Sr2Ca2SiGe (Imma)

Sr2Ca2SiGe was built from SrCaGe (P4/nmm) by replacing 50% of the Ge by Si in an ordered pattern.

r2SCAN: meta-GGA DFT (VASP), gave the structure
HSE06: hybrid DFT (VASP), at the r2SCAN geometry
PBEsol: plane-wave DFT (Quantum ESPRESSO), relaxed for itself
SevenNet-l3i5: machine-learned potential, relaxed for itself

Computing times, on virtual CPUs of a shared Intel Xeon server
Method | k-points | One run
r2SCAN (VASP) | 4×4×4 | not given
r2SCAN (GPAW) | 4×4×4 | 15 min on 8 CPUs
PBEsol (Quantum ESPRESSO) | 4×4×4 | not given
r2SCAN+D3(BJ) (GPAW) | 4×4×4 | 13 min on 8 CPUs
HSE06 (VASP) | 2×2×2 | not given
HSE03 (VASP) | 2×2×2 | not given
SevenNet-l3i5 | n/a | under 1 s on 1 CPU
One run is the wall time to compute the 12-atom cell from scratch, at fixed geometry with those k-points, plus any analysis of its bands, orbitals and charges, which differs between methods.

The crystal is orthorhombic (Imma). Its primitive cell in extended XYZ format, in Å:
12
Lattice="-4.9438 4.9438 0 -4.9438 -4.9438 0 4.9438 0 7.7395" pbc="T T T"
Ca -0.002 0.002 0
Ca -4.942 -0.002 0
Ca -2.474 -2.47 0
Ca -2.47 2.47 0
Si 2.472 0 5.978
Si -4.944 -2.472 1.762
Ge -2.472 0 5.972
Ge -4.944 2.472 1.768
Sr -7.416 0 2.837
Sr -2.472 0 2.837
Sr 0 2.472 4.903
Sr 0 -2.472 4.903

At 0 K, PBEsol finds no imaginary vibration at the zone centre.

Band gap (eV): r2SCAN gives 0.65, HSE06 gives 0.88, PBEsol gives 0.29
Formation energy (eV/atom): r2SCAN gives −0.584, PBEsol gives −0.508, SevenNet-l3i5 gives −0.504
Volume per atom (Å³): r2SCAN gives 31.53, PBEsol gives 30.41, SevenNet-l3i5 gives 31.90
Bulk modulus (GPa): r2SCAN gives 34, PBEsol gives 34, SevenNet-l3i5 gives 32
Harmonic-mean electron mass (m_e): r2SCAN gives 0.381
Harmonic-mean hole mass (m_e): r2SCAN gives 0.42

In r2SCAN the gap is indirect; the valence edge is mainly Ge p and Si p.